Relaxed structures: Ta2NbAsO10

Biaxial strain was applied to Ta2NbAsO10 in the (001) plane. Positive strain is tensile. Indices refer to the conventional cell of the ordered crystal (Amm2). The atoms and the rest of the lattice relaxed, so that the only stress is the imposed one.

Ta2NbAsO10 (Amm2), -1.5% biaxial strain in the (001) plane, relaxed in PBE:
{"group": "Amm2", "cell": {"a": 6.918, "b": 6.929, "c": 9.366}, "sites": [["As", "2a", 0, 0, 0.7962], ["Nb", "2a", 0, 0, 0.1892], ["O", "2a", 0, 0, 0.9817], ["O", "2b", 0.5, 0, 0.51], ["O", "4c", 0.2091, 0, 0.6977], ["O", "4c", 0.2871, 0, 0.1817], ["O", "4d", 0, 0.2235, 0.2994], ["O", "4e", 0.5, 0.2178, 0.8262], ["Ta", "2b", 0.5, 0, 0.302], ["Ta", "2b", 0.5, 0, 0.711]]}

Ta2NbAsO10 (Amm2), +1.5% biaxial strain in the (001) plane, relaxed in PBE:
{"group": "Amm2", "cell": {"a": 7.128, "b": 7.14, "c": 9.189}, "sites": [["As", "2a", 0, 0, 0.7913], ["Nb", "2a", 0, 0, 0.1902], ["O", "2a", 0, 0, 0.9811], ["O", "2b", 0.5, 0, 0.5117], ["O", "4c", 0.2132, 0, 0.7034], ["O", "4c", 0.2829, 0, 0.1887], ["O", "4d", 0, 0.228, 0.2905], ["O", "4e", 0.5, 0.222, 0.822], ["Ta", "2b", 0.5, 0, 0.3006], ["Ta", "2b", 0.5, 0, 0.716]]}

Ta2NbAsO10 (Amm2), +3% biaxial strain in the (001) plane, relaxed in PBE:
{"group": "Amm2", "cell": {"a": 7.234, "b": 7.245, "c": 9.106}, "sites": [["As", "2a", 0, 0, 0.7888], ["Nb", "2a", 0, 0, 0.1907], ["O", "2a", 0, 0, 0.9809], ["O", "2b", 0.5, 0, 0.5126], ["O", "4c", 0.2151, 0, 0.7069], ["O", "4c", 0.2807, 0, 0.193], ["O", "4d", 0, 0.2306, 0.2847], ["O", "4e", 0.5, 0.2239, 0.8195], ["Ta", "2b", 0.5, 0, 0.3003], ["Ta", "2b", 0.5, 0, 0.7184]]}

Ta2NbAsO10 (Amm2), +3% biaxial strain in the (001) plane, other dimensions held, relaxed in PBE:
{"group": "Amm2", "cell": {"a": 7.234, "b": 7.245, "c": 9.276}, "sites": [["As", "2a", 0, 0, 0.7907], ["Nb", "2a", 0, 0, 0.1888], ["O", "2a", 0, 0, 0.9804], ["O", "2b", 0.5, 0, 0.5124], ["O", "4c", 0.2149, 0, 0.7091], ["O", "4c", 0.281, 0, 0.1962], ["O", "4d", 0, 0.2297, 0.2827], ["O", "4e", 0.5, 0.2232, 0.8166], ["Ta", "2b", 0.5, 0, 0.3026], ["Ta", "2b", 0.5, 0, 0.716]]}
